SnGePCl (Pmn21)

This crystal was modelled from Ge2PCl (Pmn21; itself made from GeS by substitution) by replacing 50% of the Ge by Sn in an ordered pattern.

How was it computed?
We optimised the atoms and lattice with plane-wave rev-vdW-DF2 in VASP, keeping the symmetry. We then ran G0W0@PBE (VASP) and GLLB-SC (GPAW) on the result.

Computing times, on virtual CPUs of a shared server
Method | k-points | One run
rev-vdW-DF2 (VASP) | 7×3×6 | not given
GLLB-SC (GPAW) | 7×3×6 | 1.8 min on 2 CPUs
B3LYP (PySCF) | 4×1×3 | not given
G0W0@PBE (VASP) | 3×1×3 | not given
One run is the wall time to compute the 8-atom cell from scratch, at fixed geometry with those k-points, plus any analysis of its bands, orbitals and charges, which differs between methods.

The G0W0@PBE gap is rough, as its k-mesh is coarse. The formation energy's elemental references include orthorhombic P. In rev-vdW-DF2, the conduction edge lies off the points of symmetry and was only roughly located, which at times puts the electron mass 10% or more off. In rev-vdW-DF2, the valence edge lies off the points of symmetry and was only roughly located, which at times puts the hole mass 10% or more off.

Where are the atoms?
The crystal is orthorhombic (Pmn21). Its primitive cell in fractional coordinates:
a, b, c = 3.802, 10.906, 4.59 Å; α, β, γ = 90°, 90°, 90°
P 0.5 0.4012 0.4896
P 0 0.5988 0.9896
Cl 0 0.1048 0.4938
Cl 0.5 0.8952 0.9938
Sn 0 0.7956 0.357
Sn 0.5 0.2044 0.857
Ge 0.5 0.6092 0.6595
Ge 0 0.3908 0.1595

What is known of its stability?
Its rev-vdW-DF2 energy of mixing from Ge2PCl and Sn2PCl in the Pmn21 structure is −48 meV/atom.

What does the calculation predict?
Property | rev-vdW-DF2 | G0W0@PBE | GLLB-SC
Band gap (eV) | 0.69 | 0.96 | 1.28
Formation energy (eV/atom) | −0.447 | n/a | n/a
Volume per atom (Å³) | 23.79 | n/a | n/a
Harmonic-mean electron mass (m_e) | 0.336 | n/a | 0.364
Harmonic-mean hole mass (m_e) | 0.52 | n/a | 0.84

In rev-vdW-DF2 the gap is indirect. Local-orbital LDA in the program SIESTA disagrees on the harmonic-mean electron mass, giving 0.186 m_e. LDA in the program GPAW disagrees on the harmonic-mean electron mass, giving 0.202 m_e.